CdZnNb2Se7 (C2)

CdZnNb2Se7 was modelled from CdZnV2S7 (C2; itself made from Cd2V2O7 by substitution) by replacing V by Nb, then replacing S by Se.

How was it computed?
Structure relaxed by PBEsol in the program VASP. Also run on that structure: the hybrid HSE06@PBE (GPAW).

Computing times, on virtual CPUs of a shared server
Method | k-points | One run
PBEsol (VASP) | 4×4×4 | not given
HSE06@PBE (GPAW) | 2×2×2 | 1.9 min on 4 CPUs
One run is the wall time to compute the 11-atom cell from scratch, at fixed geometry with those k-points, plus any analysis of its bands, orbitals and charges, which differs between methods.

A machine-learned potential finds that this structure, once disturbed, distorts and gains at least 35 meV per atom.

What does the calculation predict?
Property | Method and value
Band gap (eV) | PBEsol gives 0.33, HSE06@PBE gives 1.13
Formation energy (eV/atom) | PBEsol gives −0.413
Volume per atom (Å³) | PBEsol gives 26.53
Harmonic-mean hole mass (m_e) | PBEsol gives 0.35

In PBEsol the gap is nearly direct; the valence edge is mainly Se p; the conduction edge is mainly Nb d. Local-orbital PBE in the program CP2K disagrees on the volume per atom, giving 28.41 Å³. mBJ in the program VASP has no result, as it failed a test of convergence. The machine-learned potential MACE-MPA-0+D3(BJ) has no result, as it relaxes the crystal to another structure.

Where are the atoms?
data_CdZnNb2Se7
_symmetry_space_group_name_H-M 'C2'
_symmetry_Int_Tables_number 5
_cell_length_a 7.786
_cell_length_b 11.352
_cell_length_c 6.665
_cell_angle_alpha 90
_cell_angle_beta 97.72
_cell_angle_gamma 90
loop_
_atom_site_label
_atom_site_fract_x
_atom_site_fract_y
_atom_site_fract_z
Se1 0.3491 0.3127 0.1796
Se2 0.239 0.1408 0.5955
Se3 0 0.1023 0
Se4 0.0723 0.4823 0.7642
Nb1 0.2393 0.5011 0.1035
Zn1 0 0.7232 0.5
Cd1 0 0.3005 0.5

Nb has 5 Se at 2.33 to 2.70 Å; Zn has 4 Se at 2.40 to 2.51 Å; Cd has 4 Se at 2.61 to 2.72 Å.